Relaxed structures: SnGeSi4

In SnGeSi4, every Sn atom was replaced by C or Pb. Each began in the structure of SnGeSi4, and the atoms and the lattice relaxed within its symmetry.

CGeSi4 (P3m1), relaxed in r2SCAN (our DFT code):
{"group": "P3m1", "cell": {"a": 3.643, "c": 18.032}, "sites": [["C", "1a", 0, 0, 0.1318], ["C", "1c", "2/3", "1/3", 0.4587], ["Ge", "1b", "1/3", "2/3", 0.2896], ["Ge", "1b", "1/3", "2/3", 0.4245], ["Si", "1a", 0, 0, 0.2374], ["Si", "1a", 0, 0, 0.6139], ["Si", "1a", 0, 0, 0.7436], ["Si", "1b", "1/3", "2/3", 0.7923], ["Si", "1b", "1/3", "2/3", 0.9223], ["Si", "1c", "2/3", "1/3", 0.1007], ["Si", "1c", "2/3", "1/3", 0.5641], ["Si", "1c", "2/3", "1/3", 0.971]]}

CGeSi4 (P3m1), relaxed in PBEsol (our DFT code):
{"group": "P3m1", "cell": {"a": 3.622, "c": 18.059}, "sites": [["C", "1a", 0, 0, 0.1311], ["C", "1c", "2/3", "1/3", 0.4582], ["Ge", "1b", "1/3", "2/3", 0.2901], ["Ge", "1b", "1/3", "2/3", 0.4249], ["Si", "1a", 0, 0, 0.2363], ["Si", "1a", 0, 0, 0.6142], ["Si", "1a", 0, 0, 0.7432], ["Si", "1b", "1/3", "2/3", 0.7929], ["Si", "1b", "1/3", "2/3", 0.9225], ["Si", "1c", "2/3", "1/3", 0.1014], ["Si", "1c", "2/3", "1/3", 0.5633], ["Si", "1c", "2/3", "1/3", 0.9719]]}

CGeSi4 (P3m1), relaxed in HSE06 (our DFT code):
{"group": "P3m1", "cell": {"a": 3.633, "c": 18.029}, "sites": [["C", "1a", 0, 0, 0.1317], ["C", "1c", "2/3", "1/3", 0.4586], ["Ge", "1b", "1/3", "2/3", 0.2897], ["Ge", "1b", "1/3", "2/3", 0.425], ["Si", "1a", 0, 0, 0.2372], ["Si", "1a", 0, 0, 0.6138], ["Si", "1a", 0, 0, 0.7435], ["Si", "1b", "1/3", "2/3", 0.7923], ["Si", "1b", "1/3", "2/3", 0.9223], ["Si", "1c", "2/3", "1/3", 0.1009], ["Si", "1c", "2/3", "1/3", 0.5639], ["Si", "1c", "2/3", "1/3", 0.9711]]}

PbGeSi4 (P3m1), unstable to distortion according to a learned potential, relaxed in r2SCAN (our DFT code):
{"group": "P3m1", "cell": {"a": 4.026, "c": 19.987}, "sites": [["Ge", "1b", "1/3", "2/3", 0.2886], ["Ge", "1b", "1/3", "2/3", 0.4108], ["Pb", "1a", 0, 0, 0.1174], ["Pb", "1c", "2/3", "1/3", 0.4706], ["Si", "1a", 0, 0, 0.2505], ["Si", "1a", 0, 0, 0.6389], ["Si", "1a", 0, 0, 0.7571], ["Si", "1b", "1/3", "2/3", 0.7923], ["Si", "1b", "1/3", "2/3", 0.9104], ["Si", "1c", "2/3", "1/3", 0.0631], ["Si", "1c", "2/3", "1/3", 0.6042], ["Si", "1c", "2/3", "1/3", 0.9462]]}

PbGeSi4 (P3m1), unstable to distortion according to a learned potential, relaxed in PBEsol (our DFT code):
{"group": "P3m1", "cell": {"a": 4.009, "c": 19.984}, "sites": [["Ge", "1b", "1/3", "2/3", 0.2884], ["Ge", "1b", "1/3", "2/3", 0.4105], ["Pb", "1a", 0, 0, 0.1173], ["Pb", "1c", "2/3", "1/3", 0.4724], ["Si", "1a", 0, 0, 0.2501], ["Si", "1a", 0, 0, 0.6397], ["Si", "1a", 0, 0, 0.7576], ["Si", "1b", "1/3", "2/3", 0.7918], ["Si", "1b", "1/3", "2/3", 0.9097], ["Si", "1c", "2/3", "1/3", 0.0617], ["Si", "1c", "2/3", "1/3", 0.606], ["Si", "1c", "2/3", "1/3", 0.9448]]}

PbGeSi4 (P3m1), unstable to distortion according to a learned potential, relaxed in LDA (GPAW):
{"group": "P3m1", "cell": {"a": 3.984, "c": 19.807}, "sites": [["Ge", "1b", "1/3", "2/3", 0.2886], ["Ge", "1b", "1/3", "2/3", 0.4111], ["Pb", "1a", 0, 0, 0.1177], ["Pb", "1c", "2/3", "1/3", 0.4717], ["Si", "1a", 0, 0, 0.2502], ["Si", "1a", 0, 0, 0.6389], ["Si", "1a", 0, 0, 0.7573], ["Si", "1b", "1/3", "2/3", 0.7917], ["Si", "1b", "1/3", "2/3", 0.91], ["Si", "1c", "2/3", "1/3", 0.0626], ["Si", "1c", "2/3", "1/3", 0.6049], ["Si", "1c", "2/3", "1/3", 0.9453]]}

PbGeSi4 (P3m1), unstable to distortion according to a learned potential, relaxed in HSE06 (our DFT code):
{"group": "P3m1", "cell": {"a": 4.026, "c": 19.935}, "sites": [["Ge", "1b", "1/3", "2/3", 0.2887], ["Ge", "1b", "1/3", "2/3", 0.4114], ["Pb", "1a", 0, 0, 0.1175], ["Pb", "1c", "2/3", "1/3", 0.4696], ["Si", "1a", 0, 0, 0.2504], ["Si", "1a", 0, 0, 0.6383], ["Si", "1a", 0, 0, 0.7567], ["Si", "1b", "1/3", "2/3", 0.7925], ["Si", "1b", "1/3", "2/3", 0.9109], ["Si", "1c", "2/3", "1/3", 0.0642], ["Si", "1c", "2/3", "1/3", 0.6029], ["Si", "1c", "2/3", "1/3", 0.9469]]}
